Relaxed structures: CsAgS3

In CsAgS3, one S atom in 24 (6-fold site) was replaced by Br or Sb. All runs used one cell of 40 atoms, in which the atoms and the lattice relaxed.

CsAgS3 (C2/c), relaxed in r2SCANh (VASP):
{"group": "C2/c", "cell": {"a": 6.098, "b": 13.416, "c": 7.585, "beta": 113.34}, "sites": [["Ag", "4e", 0, 0.1936, 0.75], ["Cs", "4e", 0, 0.0957, 0.25], ["S", "4e", 0, 0.428, 0.25], ["S", "8f", 0.0885, 0.338, 0.065]]}

CsAgS3 (C2/c), relaxed in LDA (CP2K):
{"group": "C2/c", "cell": {"a": 6.027, "b": 12.526, "c": 7.318, "beta": 114.18}, "sites": [["Ag", "4e", 0, 0.1975, 0.75], ["Cs", "4e", 0, 0.0939, 0.25], ["S", "4e", 0, 0.4374, 0.25], ["S", "8f", 0.0867, 0.3402, 0.0546]]}

Br substituting for S (6-fold site) in CsAgS3 (C2/c), 1 in 24, relaxed in r2SCAN (our DFT code):
40
Lattice="-5.9405 6.6171 7.0578 -5.9405 -6.6171 7.0578 6.6477 6.6171 7.0901" pbc="T T T"
S -3.364 1.271 4.038
Cs -2.175 -2.041 5.279
S -2.104 2.336 5.32
Cs 1.132 4.576 5.328
S -1.014 1.051 6.58
S -5.288 -1.427 7.08
S -1.501 5.493 7.565
S 4.784 5.523 7.605
Ag -6.856 -0.702 8.69
Cs -6.611 -4.511 8.8
Br -3.492 -1.59 8.832
Cs -3.492 1.989 8.832
S -0.3 4.313 8.807
Ag -3.492 5.863 8.832
Ag 2.802 5.996 8.848
S -6.683 4.313 8.858
S -5.483 5.493 10.1
S 0.821 5.523 10.092
S -1.695 -1.427 10.585
S -3.048 7.69 11.039
S -5.97 1.051 11.085
S 0.368 1.134 11.239
Ag -1.825 0.44 12.225
S -4.879 2.336 12.345
Cs -1.722 4.452 12.335
S -1.891 8.902 12.299
Ag -7.935 0.664 12.372
Ag -4.989 7.281 12.35
Cs 1.386 11.069 12.42
S 1.555 2.285 12.456
Ag 1.489 7.057 12.529
S -0.704 7.752 13.516
S -3.619 1.271 13.627
S -9.876 1.073 13.684
S -4.22 5.628 14.578
Cs -6.313 2.107 15.923
S -3.138 4.412 15.906
Cs -3.138 8.775 15.906
Ag -6.068 5.915 16.033
S -2.056 5.628 17.235

Br substituting for S (6-fold site) in CsAgS3 (C2/c), 1 in 24, relaxed in PBEsol (our DFT code):
40
Lattice="-5.8885 6.3895 6.9213 -5.8885 -6.3895 6.9213 6.5848 6.3895 6.9489" pbc="T T T"
S -3.296 1.17 3.968
Cs -2.141 -1.983 5.164
Cs 1.104 4.407 5.235
S -2.082 2.256 5.284
S -0.943 0.972 6.545
S -5.261 -1.388 6.952
S -1.506 5.32 7.394
S 4.716 5.373 7.416
Ag -6.801 -0.607 8.538
Cs -6.55 -4.338 8.657
Br -3.463 -1.586 8.66
Cs -3.463 1.907 8.66
S -6.618 4.148 8.662
S -0.307 4.148 8.659
Ag -3.463 5.723 8.66
Ag 2.774 5.829 8.674
S -5.42 5.32 9.926
S 0.832 5.373 9.932
S -1.665 -1.388 10.368
S -5.982 0.972 10.775
S -3.037 7.422 10.799
S 0.345 1.085 10.983
Ag -1.771 0.444 12.039
S -4.844 2.256 12.036
Ag -7.876 0.598 12.125
Cs -1.709 4.299 12.095
Ag -4.938 6.987 12.117
S -1.887 8.645 12.072
S 1.546 2.255 12.197
Ag 1.43 6.833 12.231
Cs 1.369 10.688 12.174
S -0.686 7.475 13.286
S -9.777 1.032 13.442
S -3.629 1.17 13.353
S -4.194 5.423 14.256
Cs -6.264 2.051 15.585
S -3.115 4.201 15.595
Cs -3.115 8.482 15.595
Ag -6.013 5.782 15.703
S -2.035 5.423 16.935

Br substituting for S (6-fold site) in CsAgS3 (C2/c), 1 in 24, relaxed in HSE06 (our DFT code):
40
Lattice="-5.8561 6.8184 7.174 -5.8561 -6.8184 7.174 6.8594 6.8184 7.4645" pbc="T T T"
S -3.372 1.394 4.15
Cs -2.086 -2.03 5.374
S -2.054 2.422 5.371
Ag 1.037 0.773 5.47
Cs 1.249 4.788 5.569
S -1.012 1.125 6.619
S -5.075 -1.444 7.252
S -1.303 5.681 7.87
S 5.04 5.669 8.023
Ag -6.721 -0.836 8.812
Cs -6.554 -4.756 8.92
S -6.552 4.483 9.012
Br -3.347 -1.503 9.058
Cs -3.347 2.085 9.058
S -0.141 4.483 9.104
Ag -3.347 5.986 9.058
Ag 3.011 6.035 9.204
S -5.39 5.681 10.247
S 0.982 5.669 10.384
S -1.618 -1.444 10.864
S -2.787 7.805 11.435
S -5.681 1.125 11.497
S 0.634 1.142 11.691
Ag -1.656 0.439 12.474
Ag -7.73 0.773 12.646
S -1.627 9.054 12.619
S -4.639 2.422 12.745
Cs -1.431 4.634 12.805
Cs 1.597 11.452 12.776
S 1.793 2.236 12.962
Ag 1.823 7.257 13.107
S -9.763 0.987 13.855
S -0.468 7.961 13.89
S -3.321 1.394 13.967
S -3.936 5.871 15.083
Cs -5.995 2.062 16.371
S -2.845 4.662 16.378
Cs -2.845 8.981 16.378
Ag -5.828 5.982 16.478
S -1.754 5.871 17.672

Br substituting for S (6-fold site) in CsAgS3 (C2/c), 1 in 24, relaxed in LDA (CP2K):
40
Lattice="-5.9146 6.2309 6.8115 -5.9146 -6.2309 6.8115 6.3912 6.2309 6.6511" pbc="T T T"
Cs -2.156 -1.916 5.057
S -2.139 2.291 5.129
Cs 0.975 4.315 5.06
S -1.001 1.017 6.402
S -5.348 -1.353 6.783
S 4.505 5.091 7.092
S -1.632 5.097 7.162
Ag -6.849 -0.572 8.404
S -0.441 3.892 8.395
Ag 2.605 5.643 8.384
Cs -6.61 -4.268 8.478
Br -3.548 -1.613 8.464
Cs -3.548 1.851 8.464
S -6.655 3.892 8.533
Ag -3.548 5.544 8.464
S 0.705 5.091 9.676
S -5.464 5.097 9.767
S -1.747 -1.353 10.146
S -6.094 1.017 10.527
S -3.194 7.35 10.489
S 3.043 7.415 10.485
S 0.146 1.151 10.614
Cs -1.93 4.236 11.701
Ag -1.898 0.505 11.766
S -4.957 2.291 11.799
S 1.369 2.326 11.785
Ag 1.194 6.736 11.813
Ag -5.057 6.849 11.829
S -2.073 8.556 11.795
Ag -7.953 0.618 11.911
Cs 1.226 10.467 11.878
S -0.85 7.382 12.966
S -3.747 1.184 13.095
S -9.815 1.119 13.251
S -4.391 5.166 13.866
S -3.309 3.946 15.196
Cs -3.309 8.228 15.196
Cs -6.4 1.963 15.262
Ag -6.16 5.659 15.336
S -2.227 5.166 16.525

Sb substituting for S (6-fold site) in CsAgS3 (C2/c), 1 in 24, spin-polarized, relaxed in r2SCAN (our DFT code):
40
Lattice="-5.9538 6.7226 7.1574 -5.9538 -6.7226 7.1574 6.374 6.7226 6.947" pbc="T T T"
Cs -2.128 -2.087 5.161
S -2.172 2.34 5.284
Cs 0.903 4.636 5.443
S -1.063 1.103 6.565
S -4.817 -0.994 7.421
S 4.491 5.473 7.425
S -1.637 5.584 7.589
Cs -6.852 -4.742 8.827
Ag -0.537 -0.771 8.841
Ag 2.574 5.889 8.776
Sb -3.59 -2.502 8.881
Ag -6.643 -0.771 8.921
Cs -3.59 2.089 8.881
S -6.642 4.317 8.91
S -0.538 4.317 8.852
Ag -3.59 6.011 8.881
S 0.657 5.473 10.126
S -5.543 5.584 10.173
S -2.363 -0.994 10.341
S 3.035 7.889 10.947
S 0.04 1.267 11.115
S -3.13 7.895 11.083
S -6.117 1.103 11.197
S 1.233 2.44 12.347
Ag 1.124 7.475 12.32
Cs 1.116 11.398 12.298
Ag -1.93 0.752 12.389
Cs -1.921 4.676 12.411
Ag -5.061 7.459 12.409
S -2.039 9.162 12.362
Ag -8.073 0.737 12.51
S -5.008 2.34 12.478
S -0.846 7.989 13.594
S -10.004 1.173 13.836
S -3.84 1.166 13.762
S -4.551 5.579 14.666
S -3.38 4.385 15.933
Cs -3.38 8.773 15.933
Cs -6.282 1.98 16.092
S -2.209 5.579 17.201

Sb substituting for S (6-fold site) in CsAgS3 (C2/c), 1 in 24, spin-polarized, relaxed in PBEsol (our DFT code):
40
Lattice="-5.8933 6.4623 6.9858 -5.8933 -6.4623 6.9858 6.3385 6.4623 6.8048" pbc="T T T"
Cs -2.095 -2.019 5.039
S -2.145 2.292 5.15
Cs 0.9 4.443 5.327
S -1.03 1.046 6.435
S -4.798 -1.028 7.226
S 4.455 5.264 7.235
S -1.622 5.42 7.389
Cs -6.815 -4.517 8.593
Ag -0.517 -0.701 8.622
Ag 2.572 5.723 8.585
Sb -3.544 -2.555 8.676
Ag -6.571 -0.701 8.729
Cs -3.544 1.97 8.676
S -6.562 4.127 8.7
S -0.527 4.127 8.651
Ag -3.544 5.846 8.676
S 0.688 5.264 9.935
S -5.467 5.42 9.963
S -2.29 -1.028 10.125
S 3.006 7.589 10.666
S 0.031 1.183 10.813
S -3.074 7.624 10.817
S -6.058 1.046 10.917
S 1.232 2.397 12.01
Cs 1.139 10.935 12.039
Ag -1.902 0.64 12.104
Cs -1.889 4.472 12.117
Ag -4.985 7.134 12.119
Ag 1.152 7.103 12.052
S -1.982 8.859 12.147
Ag -7.997 0.672 12.218
S -4.943 2.291 12.202
S -0.781 7.646 13.343
S -3.756 1.126 13.49
S -9.908 1.162 13.52
S -4.491 5.406 14.28
S -3.322 4.215 15.571
Cs -3.322 8.463 15.571
Cs -6.166 1.945 15.744
S -2.152 5.406 16.862

Sb substituting for S (6-fold site) in CsAgS3 (C2/c), 1 in 24, spin-polarized, relaxed in HSE06 (our DFT code):
40
Lattice="-5.8859 6.8882 7.2971 -5.8859 -6.8882 7.2971 6.6055 6.8882 7.3357" pbc="T T T"
S -3.264 1.17 4.172
Cs -2.066 -2.058 5.29
Ag 1.014 0.883 5.432
S -2.102 2.338 5.437
Cs 1.045 4.83 5.679
S -0.984 1.11 6.69
S -4.663 -0.967 7.665
S 4.765 5.601 7.878
S -1.449 5.744 7.914
Cs -6.78 -4.927 9.007
Sb -3.454 -2.461 9.133
Ag -6.55 -0.901 9.092
Cs -3.454 2.065 9.133
S -6.545 4.469 9.118
S -0.363 4.469 9.149
Ag -3.454 6.067 9.133
Ag 2.792 5.912 9.153
S 0.819 5.601 10.428
S -5.459 5.744 10.353
S -2.245 -0.967 10.601
S -2.892 8.134 11.477
S -5.924 1.11 11.576
S 0.348 1.269 11.602
Ag -7.921 0.883 12.835
Ag -1.688 0.85 12.772
S -4.806 2.338 12.83
Cs -1.716 4.886 12.813
Ag 1.386 7.738 12.83
S -1.784 9.354 12.752
Cs 1.414 11.774 12.79
S 1.482 2.466 12.85
S -0.65 8.157 14.001
S -9.902 1.246 14.087
S -3.643 1.17 14.095
S -4.262 5.676 15.204
S -3.094 4.49 16.45
Cs -3.094 8.877 16.45
Ag -6.243 5.987 16.472
Cs -6.014 1.961 16.557
S -1.926 5.676 17.696

Sb substituting for S (6-fold site) in CsAgS3 (C2/c), 1 in 24, spin-polarized, relaxed in r2SCANh (VASP):
40
Lattice="-5.95 6.7488 7.1924 -5.95 -6.7488 7.1924 6.2832 6.7488 6.9088" pbc="T T T"
Cs -2.138 -2.081 5.181
S -2.193 2.358 5.296
Cs 0.858 4.668 5.43
S -1.092 1.133 6.565
S -4.826 -0.991 7.446
S 4.411 5.469 7.41
S -1.676 5.565 7.601
S -0.581 4.312 8.849
Ag 2.502 5.893 8.76
Cs -6.842 -4.786 8.886
Sb -3.615 -2.5 8.902
Ag -0.587 -0.793 8.851
Cs -3.615 2.096 8.902
Ag -3.615 6.007 8.902
Ag -6.642 -0.793 8.953
S -6.648 4.312 8.954
S 0.593 5.469 10.111
S -5.553 5.565 10.202
S -2.404 -0.991 10.357
S 2.94 7.931 10.938
S -0.016 1.306 11.136
S -3.19 7.943 11.092
S -6.138 1.133 11.239
Ag 1.034 7.525 12.312
S -2.103 9.213 12.339
Cs 1.036 11.459 12.291
Ag -1.98 0.777 12.4
S 1.157 2.464 12.374
Cs -1.982 4.71 12.422
Ag -5.101 7.51 12.436
S -5.037 2.358 12.508
Ag -8.078 0.761 12.56
S -0.931 8.055 13.576
S -3.886 1.182 13.775
S -9.99 1.194 13.904
S -4.611 5.573 14.706
S -3.448 4.382 15.952
Cs -3.448 8.796 15.952
Cs -6.337 1.962 16.11
S -2.285 5.573 17.199

Sb substituting for S (6-fold site) in CsAgS3 (C2/c), 1 in 24, spin-polarized, relaxed in LDA (CP2K):
40
Lattice="-5.8845 6.2661 6.8659 -5.8845 -6.2661 6.8659 6.2597 6.2661 6.6308" pbc="T T T"
Cs -2.112 -1.945 4.96
S -2.151 2.324 5.05
Cs 0.876 4.322 5.192
S -1.036 1.086 6.332
S 4.377 5.056 7.033
S -4.823 -1.053 7.067
S -1.657 5.202 7.209
Cs -6.805 -4.378 8.437
Ag -0.543 -0.669 8.445
Ag 2.512 5.549 8.391
Sb -3.561 -2.591 8.509
Cs -3.561 1.912 8.509
S -0.559 3.918 8.467
Ag -3.561 5.639 8.509
Ag -6.578 -0.669 8.573
S -6.563 3.918 8.551
S 0.646 5.056 9.75
S -5.464 5.202 9.809
S -8.472 -1.071 9.919
S -2.298 -1.053 9.951
S 2.926 7.422 10.402
S -0.05 1.194 10.532
S -3.082 7.4 10.595
S -6.085 1.086 10.686
S 1.155 2.39 11.727
Ag 1.094 6.903 11.795
Cs 1.06 10.591 11.769
Ag -1.955 0.637 11.854
Cs -1.922 4.325 11.88
Ag -5.002 6.927 11.887
S -2.017 8.657 11.921
Ag -8.004 0.661 11.996
S -4.97 2.324 11.968
S -0.811 7.46 13.116
S -3.787 1.156 13.247
S -9.923 1.134 13.289
S -4.534 5.195 13.965
S -3.373 4.01 15.257
Cs -3.373 8.207 15.257
Cs -6.201 1.888 15.446
